Relaxed structures: IrNi2CuAl4

One point defect at a time was put into IrNi2CuAl4: Ni vacancy (site 2 of 4); Ir vacancy (next to 8 Al, 3 Cu and 3 Ir); Cu-on-Ir antisite (next to 8 Al, 3 Cu and 3 Ir). The perfect cell has 32 atoms. Its lattice was held, and the atoms relaxed.

IrNi2CuAl4 (Pmm2), relaxed in r2SCAN:
{"group": "Pmm2", "cell": {"a": 2.926, "b": 5.804, "c": 11.747}, "sites": [["Al", "2h", 0.5, 0.2405, 0.1204], ["Al", "2h", 0.5, 0.2427, 0.8678], ["Al", "2h", 0.5, 0.2446, 0.3822], ["Al", "2h", 0.5, 0.2463, 0.6293], ["Cu", "1a", 0, 0, 0.2539], ["Cu", "1b", 0, 0.5, 0.5053], ["Ir", "1b", 0, 0.5, 0.2513], ["Ir", "1b", 0, 0.5, 0.9948], ["Ni", "1a", 0, 0, 0.5051], ["Ni", "1a", 0, 0, 0.747], ["Ni", "1a", 0, 0, 0.9929], ["Ni", "1b", 0, 0.5, 0.7504]]}

IrNi2CuAl4 (Pmm2), relaxed in PBEsol:
{"group": "Pmm2", "cell": {"a": 2.923, "b": 5.798, "c": 11.738}, "sites": [["Al", "2h", 0.5, 0.24, 0.1205], ["Al", "2h", 0.5, 0.2426, 0.8678], ["Al", "2h", 0.5, 0.2445, 0.3822], ["Al", "2h", 0.5, 0.2467, 0.6293], ["Cu", "1a", 0, 0, 0.2541], ["Cu", "1b", 0, 0.5, 0.505], ["Ir", "1b", 0, 0.5, 0.2512], ["Ir", "1b", 0, 0.5, 0.9949], ["Ni", "1a", 0, 0, 0.5053], ["Ni", "1a", 0, 0, 0.7468], ["Ni", "1a", 0, 0, 0.9927], ["Ni", "1b", 0, 0.5, 0.7505]]}

IrNi2CuAl4 (Pmm2), relaxed in r2SCAN+rVV10:
{"group": "Pmm2", "cell": {"a": 2.919, "b": 5.79, "c": 11.724}, "sites": [["Al", "2h", 0.5, 0.2401, 0.1205], ["Al", "2h", 0.5, 0.2427, 0.8677], ["Al", "2h", 0.5, 0.2445, 0.3822], ["Al", "2h", 0.5, 0.2465, 0.6292], ["Cu", "1a", 0, 0, 0.254], ["Cu", "1b", 0, 0.5, 0.5051], ["Ir", "1b", 0, 0.5, 0.2512], ["Ir", "1b", 0, 0.5, 0.9949], ["Ni", "1a", 0, 0, 0.5052], ["Ni", "1a", 0, 0, 0.7469], ["Ni", "1a", 0, 0, 0.9928], ["Ni", "1b", 0, 0.5, 0.7505]]}

A neutral Ni vacancy (site 2 of 4) in IrNi2CuAl4 (Pmm2), 32-atom cell, relaxed in r2SCAN:
{"group": "Fmm2", "cell": {"a": 5.852, "b": 11.608, "c": 23.494}, "sites": [["Al", "16e", 0.2402, 0.1194, 0.3159], ["Al", "16e", 0.2435, 0.1194, 0.4328], ["Al", "16e", 0.2467, 0.1205, 0.0598], ["Al", "16e", 0.2473, 0.1236, 0.6914], ["Cu", "4a", 0, 0, 0.1297], ["Cu", "4a", 0, 0, 0.6246], ["Cu", "8c", 0, 0.2492, 0.7553], ["Ir", "8c", 0, 0.2495, 0.625], ["Ir", "8c", 0, 0.25, 0.4961], ["Ni", "4a", 0, 0, 0.2502], ["Ni", "4a", 0, 0, 0.4985], ["Ni", "4a", 0, 0, 0.7545], ["Ni", "4a", 0, 0, 0.8737], ["Ni", "4a", 0, 0, 0.9939], ["Ni", "8c", 0, 0.2439, 0.8746]]}

A neutral Ni vacancy (site 2 of 4) in IrNi2CuAl4 (Pmm2), 32-atom cell, relaxed in PBEsol:
{"group": "Fmm2", "cell": {"a": 5.846, "b": 11.597, "c": 23.476}, "sites": [["Al", "16e", 0.2396, 0.1194, 0.316], ["Al", "16e", 0.243, 0.1192, 0.4327], ["Al", "16e", 0.2466, 0.1203, 0.0597], ["Al", "16e", 0.2471, 0.1237, 0.6915], ["Cu", "4a", 0, 0, 0.1299], ["Cu", "4a", 0, 0, 0.6247], ["Cu", "8c", 0, 0.249, 0.7554], ["Ir", "8c", 0, 0.2495, 0.6249], ["Ir", "8c", 0, 0.2499, 0.996], ["Ni", "4a", 0, 0, 0.2501], ["Ni", "4a", 0, 0, 0.4985], ["Ni", "4a", 0, 0, 0.7547], ["Ni", "4a", 0, 0, 0.8736], ["Ni", "4a", 0, 0, 0.9937], ["Ni", "8c", 0, 0.2436, 0.8746]]}

A neutral Ni vacancy (site 2 of 4) in IrNi2CuAl4 (Pmm2), 32-atom cell, relaxed in r2SCAN+rVV10:
{"group": "Fmm2", "cell": {"a": 5.839, "b": 11.579, "c": 23.448}, "sites": [["Al", "16e", 0.2401, 0.1195, 0.6841], ["Al", "16e", 0.2432, 0.1193, 0.5673], ["Al", "16e", 0.2468, 0.1204, 0.9402], ["Al", "16e", 0.2473, 0.1236, 0.3086], ["Cu", "4a", 0, 0, 0.3753], ["Cu", "4a", 0, 0, 0.8703], ["Cu", "8c", 0, 0.2491, 0.2448], ["Ir", "8c", 0, 0.2496, 0.375], ["Ir", "8c", 0, 0.2499, 0.0039], ["Ni", "4a", 0, 0, 0.0061], ["Ni", "4a", 0, 0, 0.1263], ["Ni", "4a", 0, 0, 0.2455], ["Ni", "4a", 0, 0, 0.5015], ["Ni", "4a", 0, 0, 0.7498], ["Ni", "8c", 0, 0.2438, 0.1254]]}

A neutral Ir vacancy (next to 8 Al, 3 Cu and 3 Ir) in IrNi2CuAl4 (Pmm2), 32-atom cell, relaxed in r2SCAN:
{"group": "Fmm2", "cell": {"a": 5.852, "b": 11.608, "c": 23.494}, "sites": [["Al", "16e", 0.2411, 0.1248, 0.8127], ["Al", "16e", 0.2419, 0.1243, 0.9389], ["Al", "16e", 0.2479, 0.1285, 0.564], ["Al", "16e", 0.2489, 0.1294, 0.1845], ["Cu", "4a", 0, 0, 0.0041], ["Cu", "4a", 0, 0, 0.501], ["Cu", "8c", 0, 0.2437, 0.3763], ["Ir", "4a", 0, 0, 0.2479], ["Ir", "4a", 0, 0, 0.376], ["Ir", "4a", 0, 0, 0.7468], ["Ni", "4a", 0, 0, 0.1239], ["Ni", "4a", 0, 0, 0.6239], ["Ni", "8c", 0, 0.2484, 0], ["Ni", "8c", 0, 0.249, 0.6236], ["Ni", "8c", 0, 0.2491, 0.2502]]}

A neutral Ir vacancy (next to 8 Al, 3 Cu and 3 Ir) in IrNi2CuAl4 (Pmm2), 32-atom cell, relaxed in PBEsol:
{"group": "Fmm2", "cell": {"a": 5.846, "b": 11.597, "c": 23.476}, "sites": [["Al", "16e", 0.2402, 0.1248, 0.8129], ["Al", "16e", 0.2408, 0.1241, 0.9388], ["Al", "16e", 0.2478, 0.1283, 0.564], ["Al", "16e", 0.2487, 0.1295, 0.1845], ["Cu", "4a", 0, 0, 0.0043], ["Cu", "4a", 0, 0, 0.5007], ["Cu", "8c", 0, 0.243, 0.3764], ["Ir", "4a", 0, 0, 0.2481], ["Ir", "4a", 0, 0, 0.376], ["Ir", "4a", 0, 0, 0.7466], ["Ni", "4a", 0, 0, 0.1239], ["Ni", "4a", 0, 0, 0.6241], ["Ni", "8c", 0, 0.2487, 0.9999], ["Ni", "8c", 0, 0.249, 0.2503], ["Ni", "8c", 0, 0.249, 0.6235]]}

A neutral Ir vacancy (next to 8 Al, 3 Cu and 3 Ir) in IrNi2CuAl4 (Pmm2), 32-atom cell, relaxed in r2SCAN+rVV10:
{"group": "Fmm2", "cell": {"a": 5.839, "b": 11.579, "c": 23.448}, "sites": [["Al", "16e", 0.2408, 0.1249, 0.1872], ["Al", "16e", 0.2415, 0.1243, 0.0611], ["Al", "16e", 0.2479, 0.1284, 0.436], ["Al", "16e", 0.2489, 0.1294, 0.8155], ["Cu", "4a", 0, 0, 0.4991], ["Cu", "4a", 0, 0, 0.9959], ["Cu", "8c", 0, 0.2435, 0.6236], ["Ir", "4a", 0, 0, 0.2533], ["Ir", "4a", 0, 0, 0.624], ["Ir", "4a", 0, 0, 0.752], ["Ni", "4a", 0, 0, 0.376], ["Ni", "4a", 0, 0, 0.8761], ["Ni", "8c", 0, 0.2486, 0], ["Ni", "8c", 0, 0.2491, 0.7498], ["Ni", "8c", 0, 0.2491, 0.3764]]}

A neutral Cu-on-Ir antisite (next to 8 Al, 3 Cu and 3 Ir) in IrNi2CuAl4 (Pmm2), 32-atom cell, relaxed in r2SCAN:
{"group": "Fmm2", "cell": {"a": 5.852, "b": 11.608, "c": 23.494}, "sites": [["Al", "16e", 0.2483, 0.1269, 0.9409], ["Al", "16e", 0.2485, 0.1276, 0.5647], ["Al", "16e", 0.2493, 0.13, 0.8105], ["Al", "16e", 0.2497, 0.1285, 0.6839], ["Cu", "4a", 0, 0, 0.0042], ["Cu", "4a", 0, 0, 0.5022], ["Cu", "4a", 0, 0, 0.8743], ["Cu", "8c", 0, 0.2477, 0.3771], ["Ir", "4a", 0, 0, 0.2475], ["Ir", "4a", 0, 0, 0.3754], ["Ir", "4a", 0, 0, 0.7483], ["Ni", "4a", 0, 0, 0.1247], ["Ni", "4a", 0, 0, 0.6245], ["Ni", "8c", 0, 0.2482, 0.0019], ["Ni", "8c", 0, 0.2495, 0.6235], ["Ni", "8c", 0, 0.2499, 0.247]]}

A neutral Cu-on-Ir antisite (next to 8 Al, 3 Cu and 3 Ir) in IrNi2CuAl4 (Pmm2), 32-atom cell, relaxed in PBEsol:
{"group": "Fmm2", "cell": {"a": 5.846, "b": 11.597, "c": 23.476}, "sites": [["Al", "16e", 0.2478, 0.1268, 0.9409], ["Al", "16e", 0.2484, 0.1275, 0.5647], ["Al", "16e", 0.2491, 0.1303, 0.8105], ["Al", "16e", 0.2498, 0.1285, 0.6839], ["Cu", "4a", 0, 0, 0.0044], ["Cu", "4a", 0, 0, 0.502], ["Cu", "4a", 0, 0, 0.874], ["Cu", "8c", 0, 0.2472, 0.3773], ["Ir", "4a", 0, 0, 0.2477], ["Ir", "4a", 0, 0, 0.3754], ["Ir", "4a", 0, 0, 0.7484], ["Ni", "4a", 0, 0, 0.1247], ["Ni", "4a", 0, 0, 0.6246], ["Ni", "8c", 0, 0.2482, 0.0019], ["Ni", "8c", 0, 0.2495, 0.6235], ["Ni", "8c", 0, 0.2499, 0.2469]]}

A neutral Cu-on-Ir antisite (next to 8 Al, 3 Cu and 3 Ir) in IrNi2CuAl4 (Pmm2), 32-atom cell, relaxed in r2SCAN+rVV10:
{"group": "Fmm2", "cell": {"a": 5.839, "b": 11.579, "c": 23.448}, "sites": [["Al", "16e", 0.248, 0.1269, 0.0591], ["Al", "16e", 0.2485, 0.1275, 0.4353], ["Al", "16e", 0.2491, 0.1302, 0.1895], ["Al", "16e", 0.2497, 0.1286, 0.3161], ["Cu", "4a", 0, 0, 0.1258], ["Cu", "4a", 0, 0, 0.498], ["Cu", "4a", 0, 0, 0.9958], ["Cu", "8c", 0, 0.2476, 0.6228], ["Ir", "4a", 0, 0, 0.2517], ["Ir", "4a", 0, 0, 0.6246], ["Ir", "4a", 0, 0, 0.7524], ["Ni", "4a", 0, 0, 0.3754], ["Ni", "4a", 0, 0, 0.8753], ["Ni", "8c", 0, 0.2484, 0.9981], ["Ni", "8c", 0, 0.2496, 0.3765], ["Ni", "8c", 0, 0.2498, 0.7531]]}
